Ru5Ni6Co (Immm)

This crystal was modelled from Ru5Ir6Co (Immm) by replacing Ir by Ni.

How was it computed?
Structure relaxed by r2SCAN in our DFT code. Relaxed separately: PBEsol (our DFT code) and the machine-learned potential PET-OMat-S.

Computing times, on virtual CPUs of a shared AMD EPYC server
Method | k-points | One run
r2SCAN (our DFT code) | 9×9×9 | 1.9 min on 4 CPUs
r2SCAN (VASP) | 9×9×9 | not given
PBEsol (our DFT code) | 9×9×9 | 90 s on 4 CPUs
PET-OMat-S | n/a | under 1 s on 1 CPU
PBEsol+DMFT (w2dynamics) | 10×10×10 | not given
One run is the wall time to compute the 12-atom cell from scratch, at fixed geometry with those k-points, plus any analysis of its bands, orbitals and charges, which differs between methods. DMFT's k-points and times are for primitive cells, which can have fewer atoms, and one run covers its bands and all the iterations of its loop.

r2SCAN tends to overstate a metal's moments. The density of states is a broadened average over interpolated bands, and can be 20% or more from the value at the Fermi level itself. Bulk Ru5Ni6Co was computed with parallel spins. At its relaxed geometry under PBEsol, the lower of two antiparallel starts ends within 15 meV per magnetic atom, so the true order is left open. That test may not hold for r2SCAN, which finds much larger moments.

Where are the atoms?
The crystal is orthorhombic, Immm (No. 71), with a = 3.598 Å, b = 7.441 Å, c = 10.771 Å. Its sites are Co 2a (0, 0, 0); Ru 2d (0, 1/2, 0), 4i (0, 0, 0.3319), 4j (1/2, 0, 0.1630); Ni 4h (1/2, 0.249, 0), 8l (0, 0.249, 0.1655).

What does the calculation predict?
Property | Method and value
Formation energy (eV/atom) | r2SCAN gives 0.172, PBEsol gives 0.156, PET-OMat-S gives 0.159
Spin moment per atom (μB) | r2SCAN gives 0.78, PBEsol gives 0.13
Volume per atom (Å³) | r2SCAN gives 12.02, PBEsol gives 11.68, PET-OMat-S gives 12.11
Bulk modulus (GPa) | PET-OMat-S gives 223
Density of states within 0.4 eV of E_F (states/eV per atom) | r2SCAN gives 1.19, PBEsol gives 1.47

It has no band gap in r2SCAN, and the states at the Fermi level are mainly Ru d and Ni d. Dynamical mean-field theory (PBEsol+DMFT in w2dynamics; U = 7.3 eV and J = 0.88 eV on Co d; U = 8.5 eV and J = 0.93 eV on Ni d; U = 4.7 eV and J = 0.62 eV on Ru d) describes the paramagnet at 600 K. Such results depend on U and J. The paramagnet is a Fermi liquid. It has a mass enhancement of 1.6 and unscreened d moments of up to 0.9 μB.

What is known of its stability?
At 0 K, PET-OMat-S finds no imaginary vibration in a supercell of 24 atoms. In r2SCAN it is unstable against its elements.